Relaxed structures: MoRu2Co

Films of MoRu2Co with (11-20) faces were cut to different thicknesses. Each has the bulk's composition, and bare surfaces. The in-plane lattice was held at the bulk's, and all atoms relaxed.

MoRu2Co (P-6m2), spin-polarized, relaxed in r2SCAN:
{"group": "P-6m2", "cell": {"a": 2.714, "c": 8.473}, "sites": [["Co", "1a", 0, 0, 0], ["Mo", "1b", 0, 0, 0.5], ["Ru", "2h", "1/3", "2/3", 0.2419]]}

MoRu2Co (P-6m2), spin-polarized, relaxed in r2SCAN+rVV10:
{"group": "P-6m2", "cell": {"a": 2.706, "c": 8.451}, "sites": [["Co", "1a", 0, 0, 0], ["Mo", "1b", 0, 0, 0.5], ["Ru", "2h", "1/3", "2/3", 0.2414]]}

The (11-20) surface of MoRu2Co (P-6m2), 4.0 Å film, spin-polarized, relaxed in r2SCAN:
12
Lattice="8.4732 0 0 0 4.7006 0 0 0 15.6916" pbc="T T F"
Mo 4.237 2.234 6.525
Ru 2.105 0.887 6.593
Ru 6.368 0.887 6.593
Co 0 2.205 6.732
Mo 4.237 0.071 7.846
Ru 2.195 3.18 7.846
Ru 6.278 3.18 7.846
Co 0 4.647 7.846
Co 0 2.205 8.96
Ru 2.105 0.887 9.098
Ru 6.368 0.887 9.098
Mo 4.237 2.234 9.167

The (11-20) surface of MoRu2Co (P-6m2), 4.0 Å film, spin-polarized, relaxed in PBEsol:
12
Lattice="8.4083 0 0 0 4.6616 0 0 0 15.6916" pbc="T T F"
Mo 4.204 2.239 6.525
Ru 2.059 0.885 6.608
Ru 6.349 0.885 6.608
Co 0 2.177 6.768
Mo 4.204 0.088 7.846
Ru 2.172 3.184 7.846
Ru 6.236 3.184 7.846
Co 0 4.481 7.846
Co 0 2.177 8.923
Ru 2.059 0.885 9.084
Ru 6.349 0.885 9.084
Mo 4.204 2.239 9.167

The (11-20) surface of MoRu2Co (P-6m2), 4.0 Å film, spin-polarized, relaxed in r2SCAN+rVV10:
12
Lattice="8.4487 0 0 0 4.6869 0 0 0 15.6916" pbc="T T F"
Mo 4.224 2.23 6.524
Ru 2.096 0.878 6.592
Ru 6.352 0.878 6.592
Co 0 2.207 6.731
Mo 4.224 0.069 7.846
Ru 2.183 3.17 7.846
Ru 6.266 3.17 7.846
Co 0 4.64 7.846
Co 0 2.207 8.961
Ru 2.096 0.878 9.1
Ru 6.352 0.878 9.1
Mo 4.224 2.23 9.167

The (11-20) surface of MoRu2Co (P-6m2), 5.4 Å film, spin-polarized, relaxed in r2SCAN:
16
Lattice="8.4732 0 0 0 4.7006 0 0 0 17.0374" pbc="T T F"
Mo 4.237 2.319 6.538
Ru 2.091 0.832 6.553
Ru 6.383 0.832 6.553
Co 0 2.256 6.836
Mo 4.237 0.037 7.788
Ru 2.133 3.131 7.832
Ru 6.34 3.131 7.832
Co 0 4.697 7.824
Ru 2.133 0.781 9.205
Ru 6.34 0.781 9.205
Co 0 2.347 9.214
Mo 4.237 2.387 9.249
Co 0 4.606 10.202
Ru 2.091 3.182 10.485
Ru 6.383 3.182 10.485
Mo 4.237 4.669 10.5

The (11-20) surface of MoRu2Co (P-6m2), 5.4 Å film, spin-polarized, relaxed in PBEsol:
16
Lattice="8.4083 0 0 0 4.6616 0 0 0 17.0374" pbc="T T F"
Mo 4.204 2.188 6.494
Ru 2.063 0.905 6.636
Ru 6.345 0.905 6.636
Co 0 2.179 6.879
Mo 4.204 0.013 7.81
Ru 2.109 3.183 7.814
Ru 6.3 3.183 7.814
Co 0 4.537 7.859
Ru 2.109 0.852 9.224
Ru 6.3 0.852 9.224
Co 0 2.207 9.178
Mo 4.204 2.344 9.228
Co 0 4.509 10.158
Ru 2.063 3.236 10.401
Ru 6.345 3.236 10.401
Mo 4.204 4.519 10.544

The (11-20) surface of MoRu2Co (P-6m2), 5.4 Å film, spin-polarized, relaxed in r2SCAN+rVV10:
16
Lattice="8.4487 0 0 0 4.6869 0 0 0 17.0374" pbc="T T F"
Mo 4.224 2.314 6.533
Ru 2.085 0.827 6.553
Ru 6.364 0.827 6.553
Co 0 2.25 6.833
Mo 4.224 0.038 7.791
Ru 2.124 3.122 7.835
Ru 6.324 3.122 7.835
Co 0 4.686 7.828
Ru 2.124 0.778 9.203
Ru 6.324 0.778 9.203
Co 0 2.343 9.209
Mo 4.224 2.382 9.247
Co 0 4.593 10.204
Ru 2.085 3.171 10.484
Ru 6.364 3.171 10.484
Mo 4.224 4.657 10.505

The (11-20) surface of MoRu2Co (P-6m2), 6.7 Å film, spin-polarized, relaxed in r2SCAN:
20
Lattice="8.4732 0 0 0 4.7006 0 0 0 18.3831" pbc="T T F"
Mo 4.237 2.267 6.455
Ru 2.056 0.839 6.585
Ru 6.417 0.839 6.585
Co 0 2.252 6.858
Mo 4.237 0.107 7.714
Ru 2.161 3.154 7.782
Ru 6.312 3.154 7.782
Co 0 4.659 7.89
Ru 2.128 0.759 9.192
Ru 6.345 0.759 9.192
Co 0 2.309 9.192
Mo 4.237 2.368 9.192
Co 0 4.659 10.493
Ru 2.161 3.154 10.601
Ru 6.312 3.154 10.601
Mo 4.237 0.107 10.67
Co 0 2.252 11.525
Ru 2.056 0.839 11.798
Ru 6.417 0.839 11.798
Mo 4.237 2.267 11.928

The (11-20) surface of MoRu2Co (P-6m2), 6.7 Å film, spin-polarized, relaxed in PBEsol:
20
Lattice="8.4083 0 0 0 4.6616 0 0 0 18.3831" pbc="T T F"
Mo 4.204 2.233 6.459
Ru 2.014 0.858 6.611
Ru 6.394 0.858 6.611
Co 0 2.222 6.881
Mo 4.204 0.093 7.728
Ru 2.132 3.149 7.806
Ru 6.276 3.149 7.806
Co 0 4.553 7.937
Ru 2.089 0.761 9.192
Ru 6.319 0.761 9.192
Co 0 2.295 9.192
Mo 4.204 2.353 9.192
Co 0 4.553 10.446
Ru 2.132 3.149 10.577
Ru 6.276 3.149 10.577
Mo 4.204 0.093 10.655
Co 0 2.222 11.502
Ru 2.014 0.858 11.772
Ru 6.394 0.858 11.772
Mo 4.204 2.233 11.924

The (11-20) surface of MoRu2Co (P-6m2), 6.7 Å film, spin-polarized, relaxed in r2SCAN+rVV10:
20
Lattice="8.4487 0 0 0 4.6869 0 0 0 18.3831" pbc="T T F"
Mo 4.224 2.265 6.456
Ru 2.048 0.832 6.586
Ru 6.401 0.832 6.586
Co 0 2.252 6.855
Mo 4.224 0.105 7.717
Ru 2.151 3.143 7.789
Ru 6.298 3.143 7.789
Co 0 4.647 7.897
Ru 2.119 0.758 9.192
Ru 6.33 0.758 9.192
Co 0 2.304 9.192
Mo 4.224 2.361 9.192
Co 0 4.647 10.486
Ru 2.151 3.143 10.595
Ru 6.298 3.143 10.595
Mo 4.224 0.105 10.666
Co 0 2.252 11.528
Ru 2.048 0.832 11.797
Ru 6.401 0.832 11.797
Mo 4.224 2.265 11.927

The (11-20) surface of MoRu2Co (P-6m2), 8.1 Å film, spin-polarized, relaxed in r2SCAN:
24
Lattice="8.4732 0 0 0 4.7006 0 0 0 19.7289" pbc="T T F"
Mo 4.237 2.301 6.479
Ru 2.076 0.829 6.565
Ru 6.397 0.829 6.565
Co 0 2.175 6.935
Mo 4.237 0.094 7.707
Ru 2.124 3.138 7.801
Ru 6.349 3.138 7.801
Co 0 4.646 7.912
Mo 4.237 2.37 9.147
Ru 2.106 0.81 9.153
Ru 6.368 0.81 9.153
Co 0 2.364 9.272
Co 0 0.014 10.457
Mo 4.237 0.019 10.582
Ru 2.106 3.16 10.576
Ru 6.368 3.16 10.576
Co 0 2.296 11.817
Ru 2.124 0.788 11.928
Ru 6.349 0.788 11.928
Mo 4.237 2.444 12.022
Co 0 4.525 12.794
Ru 2.076 3.179 13.164
Ru 6.397 3.179 13.164
Mo 4.237 4.651 13.25

The (11-20) surface of MoRu2Co (P-6m2), 8.1 Å film, spin-polarized, relaxed in PBEsol:
24
Lattice="8.4083 0 0 0 4.6616 0 0 0 19.7289" pbc="T T F"
Mo 4.204 2.21 6.467
Ru 2.009 0.849 6.614
Ru 6.4 0.849 6.614
Co 0 2.196 6.924
Mo 4.204 0.074 7.718
Ru 2.098 3.14 7.814
Ru 6.31 3.14 7.814
Co 0 4.569 7.952
Mo 4.204 2.367 9.145
Ru 2.09 0.8 9.185
Ru 6.319 0.8 9.185
Co 0 2.315 9.258
Ru 2.09 3.131 10.544
Ru 6.319 3.131 10.544
Co 0 4.646 10.471
Mo 4.204 0.036 10.584
Co 0 2.238 11.777
Ru 2.098 0.809 11.915
Ru 6.31 0.809 11.915
Mo 4.204 2.405 12.011
Co 0 4.527 12.805
Ru 2.009 3.18 13.115
Ru 6.4 3.18 13.115
Mo 4.204 4.541 13.262

The (11-20) surface of MoRu2Co (P-6m2), 8.1 Å film, spin-polarized, relaxed in r2SCAN+rVV10:
24
Lattice="8.4487 0 0 0 4.6869 0 0 0 19.7289" pbc="T T F"
Mo 4.224 2.298 6.481
Ru 2.066 0.823 6.568
Ru 6.383 0.823 6.568
Co 0 2.177 6.93
Mo 4.224 0.092 7.712
Ru 2.114 3.129 7.809
Ru 6.335 3.129 7.809
Co 0 4.637 7.92
Mo 4.224 2.363 9.149
Ru 2.098 0.805 9.157
Ru 6.351 0.805 9.157
Co 0 2.354 9.271
Co 0 0.011 10.458
Mo 4.224 0.02 10.58
Ru 2.098 3.149 10.572
Ru 6.351 3.149 10.572
Co 0 2.293 11.809
Ru 2.114 0.785 11.92
Ru 6.335 0.785 11.92
Mo 4.224 2.436 12.017
Co 0 4.52 12.799
Ru 2.066 3.166 13.161
Ru 6.383 3.166 13.161
Mo 4.224 4.642 13.248
